Relaxed structures: SrRh2Ga2

Films of SrRh2Ga2 with (100) faces were cut to different thicknesses. Each has the bulk's composition, and bare surfaces. Indices refer to the conventional cell of the ordered crystal (I4/mmm). The in-plane lattice was held at the bulk's, and all atoms relaxed.

SrRh2Ga2 (I4/mmm), relaxed in PBEsol:
{"group": "I4/mmm", "cell": {"a": 4.324, "c": 10.048}, "sites": [["Ga", "4e", 0, 0, 0.3644], ["Rh", "4d", 0, 0.5, 0.25], ["Sr", "2a", 0, 0, 0]]}

The (100) surface of SrRh2Ga2 (I4/mmm), 4.3 Å film, relaxed in r2SCAN:
10
Lattice="10.0963 0 0 0 4.3653 0 0 0 15.1619" pbc="T T F"
Ga 1.358 2.183 6.362
Ga 8.738 2.183 6.362
Sr 5.048 2.183 6.515
Rh 2.444 0 6.707
Rh 7.652 0 6.707
Rh 2.604 2.183 8.455
Rh 7.493 2.183 8.455
Sr 0 0 8.647
Ga 3.69 0 8.8
Ga 6.406 0 8.8

The (100) surface of SrRh2Ga2 (I4/mmm), 4.3 Å film, relaxed in PBEsol:
10
Lattice="10.0486 0 0 0 4.3236 0 0 0 15.1619" pbc="T T F"
Ga 1.344 2.162 6.309
Ga 8.704 2.162 6.309
Sr 5.024 2.162 6.55
Rh 2.451 0 6.742
Rh 7.598 0 6.742
Rh 2.574 2.162 8.42
Rh 7.475 2.162 8.42
Sr 0 0 8.612
Ga 3.68 0 8.853
Ga 6.368 0 8.853

The (100) surface of SrRh2Ga2 (I4/mmm), 6.5 Å film, relaxed in r2SCAN:
15
Lattice="10.0963 0 0 0 4.3653 0 0 0 17.3237" pbc="T T F"
Sr 5.048 2.183 6.438
Ga 1.379 2.183 6.459
Ga 8.718 2.183 6.459
Rh 2.452 0 6.664
Rh 7.644 0 6.664
Sr 0 0 8.662
Ga 3.752 0 8.662
Ga 6.344 0 8.662
Rh 2.554 2.183 8.662
Rh 7.542 2.183 8.662
Rh 2.452 0 10.659
Rh 7.644 0 10.659
Ga 1.379 2.183 10.865
Sr 5.048 2.183 10.886
Ga 8.718 2.183 10.865

The (100) surface of SrRh2Ga2 (I4/mmm), 6.5 Å film, relaxed in PBEsol:
15
Lattice="10.0486 0 0 0 4.3236 0 0 0 17.3237" pbc="T T F"
Ga 1.361 2.162 6.455
Sr 5.024 2.162 6.46
Ga 8.688 2.162 6.455
Rh 2.444 0 6.685
Rh 7.605 0 6.685
Sr 0 0 8.662
Ga 3.756 0 8.662
Ga 6.293 0 8.662
Rh 2.539 2.162 8.662
Rh 7.51 2.162 8.662
Rh 2.444 0 10.639
Rh 7.605 0 10.639
Ga 1.361 2.162 10.868
Sr 5.024 2.162 10.863
Ga 8.688 2.162 10.868

The (100) surface of SrRh2Ga2 (I4/mmm), 8.6 Å film, relaxed in r2SCAN:
20
Lattice="10.0963 0 0 0 4.3653 0 0 0 19.4856" pbc="T T F"
Ga 1.394 2.183 6.428
Sr 5.048 2.183 6.441
Ga 8.702 2.183 6.428
Rh 2.481 0 6.66
Rh 7.615 0 6.66
Sr 0 0 8.598
Rh 2.545 2.183 8.643
Rh 7.551 2.183 8.643
Ga 3.717 0 8.713
Ga 6.38 0 8.713
Rh 2.503 0 10.843
Rh 7.594 0 10.843
Ga 1.331 2.183 10.772
Ga 8.765 2.183 10.772
Sr 5.048 2.183 10.888
Rh 2.567 2.183 12.826
Rh 7.529 2.183 12.826
Sr 0 0 13.045
Ga 3.654 0 13.058
Ga 6.443 0 13.058

The (100) surface of SrRh2Ga2 (I4/mmm), 8.6 Å film, relaxed in PBEsol:
20
Lattice="10.0486 0 0 0 4.3236 0 0 0 19.4856" pbc="T T F"
Ga 1.377 2.162 6.423
Ga 8.672 2.162 6.423
Sr 5.024 2.162 6.476
Rh 2.483 0 6.693
Rh 7.566 0 6.693
Sr 0 0 8.592
Rh 2.535 2.162 8.637
Rh 7.514 2.162 8.637
Ga 3.721 0 8.742
Ga 6.328 0 8.742
Ga 1.304 2.162 10.744
Ga 8.745 2.162 10.744
Rh 2.489 0 10.849
Rh 7.559 0 10.849
Sr 5.024 2.162 10.894
Rh 2.541 2.162 12.793
Rh 7.507 2.162 12.793
Sr 0 0 13.01
Ga 3.647 0 13.062
Ga 6.401 0 13.062
